Relaxed structures: Ti2CN

A uniaxial stress strained Ti2CN along [0001]. Positive strain is tensile. Indices refer to the conventional cell of the ordered crystal (P3m1). On the cubic axes of the simpler crystal in which C and N aren't told apart, [0001] is of the type <111>. The atoms and the rest of the lattice relaxed, so that the only stress is the imposed one.

Ti2CN (P3m1), relaxed in PBE (GPAW):
{"group": "P3m1", "cell": {"a": 3.036, "c": 14.883}, "sites": [["C", "1a", 0, 0, 0.0809], ["C", "1a", 0, 0, 0.584], ["C", "1b", "1/3", "2/3", 0.2517], ["N", "1b", "1/3", "2/3", 0.7522], ["N", "1c", "2/3", "1/3", 0.4175], ["N", "1c", "2/3", "1/3", 0.9138], ["Ti", "1a", 0, 0, 0.3324], ["Ti", "1a", 0, 0, 0.8323], ["Ti", "1b", "1/3", "2/3", 0.0003], ["Ti", "1b", "1/3", "2/3", 0.5023], ["Ti", "1c", "2/3", "1/3", 0.1659], ["Ti", "1c", "2/3", "1/3", 0.6668]]}

Ti2CN (P3m1), -2.4% uniaxial strain along [0001], relaxed in PBE (GPAW):
{"group": "P3m1", "cell": {"a": 3.053, "c": 14.525}, "sites": [["C", "1a", 0, 0, 0.0808], ["C", "1a", 0, 0, 0.584], ["C", "1b", "1/3", "2/3", 0.2516], ["N", "1b", "1/3", "2/3", 0.7523], ["N", "1c", "2/3", "1/3", 0.4176], ["N", "1c", "2/3", "1/3", 0.9136], ["Ti", "1a", 0, 0, 0.3324], ["Ti", "1a", 0, 0, 0.8322], ["Ti", "1b", "1/3", "2/3", 0.0001], ["Ti", "1b", "1/3", "2/3", 0.5023], ["Ti", "1c", "2/3", "1/3", 0.1658], ["Ti", "1c", "2/3", "1/3", 0.6671]]}

Ti2CN (P3m1), -1.2% uniaxial strain along [0001], relaxed in PBE (GPAW):
{"group": "P3m1", "cell": {"a": 3.044, "c": 14.704}, "sites": [["C", "1a", 0, 0, 0.0808], ["C", "1a", 0, 0, 0.584], ["C", "1b", "1/3", "2/3", 0.2516], ["N", "1b", "1/3", "2/3", 0.7522], ["N", "1c", "2/3", "1/3", 0.4176], ["N", "1c", "2/3", "1/3", 0.9137], ["Ti", "1a", 0, 0, 0.3324], ["Ti", "1a", 0, 0, 0.8323], ["Ti", "1b", "1/3", "2/3", 0.0002], ["Ti", "1b", "1/3", "2/3", 0.5023], ["Ti", "1c", "2/3", "1/3", 0.1659], ["Ti", "1c", "2/3", "1/3", 0.667]]}

Ti2CN (P3m1), +1.2% uniaxial strain along [0001], relaxed in PBE (GPAW):
{"group": "P3m1", "cell": {"a": 3.029, "c": 15.061}, "sites": [["C", "1a", 0, 0, 0.0809], ["C", "1a", 0, 0, 0.584], ["C", "1b", "1/3", "2/3", 0.2517], ["N", "1b", "1/3", "2/3", 0.7521], ["N", "1c", "2/3", "1/3", 0.4175], ["N", "1c", "2/3", "1/3", 0.9139], ["Ti", "1a", 0, 0, 0.3323], ["Ti", "1a", 0, 0, 0.8323], ["Ti", "1b", "1/3", "2/3", 0.0004], ["Ti", "1b", "1/3", "2/3", 0.5023], ["Ti", "1c", "2/3", "1/3", 0.166], ["Ti", "1c", "2/3", "1/3", 0.6666]]}

Ti2CN (P3m1), +2.4% uniaxial strain along [0001], relaxed in PBE (GPAW):
{"group": "P3m1", "cell": {"a": 3.021, "c": 15.24}, "sites": [["C", "1a", 0, 0, 0.081], ["C", "1a", 0, 0, 0.5839], ["C", "1b", "1/3", "2/3", 0.2517], ["N", "1b", "1/3", "2/3", 0.7521], ["N", "1c", "2/3", "1/3", 0.4174], ["N", "1c", "2/3", "1/3", 0.9139], ["Ti", "1a", 0, 0, 0.3323], ["Ti", "1a", 0, 0, 0.8324], ["Ti", "1b", "1/3", "2/3", 0.0005], ["Ti", "1b", "1/3", "2/3", 0.5023], ["Ti", "1c", "2/3", "1/3", 0.1661], ["Ti", "1c", "2/3", "1/3", 0.6664]]}

Ti2CN (P3m1), +2.4% uniaxial strain along [0001], other dimensions held, relaxed in PBE (GPAW):
{"group": "P3m1", "cell": {"a": 3.036, "c": 15.24}, "sites": [["C", "1a", 0, 0, 0.0809], ["C", "1a", 0, 0, 0.5839], ["C", "1b", "1/3", "2/3", 0.2517], ["N", "1b", "1/3", "2/3", 0.7521], ["N", "1c", "2/3", "1/3", 0.4174], ["N", "1c", "2/3", "1/3", 0.9139], ["Ti", "1a", 0, 0, 0.3322], ["Ti", "1a", 0, 0, 0.8324], ["Ti", "1b", "1/3", "2/3", 0.0006], ["Ti", "1b", "1/3", "2/3", 0.5024], ["Ti", "1c", "2/3", "1/3", 0.1661], ["Ti", "1c", "2/3", "1/3", 0.6664]]}
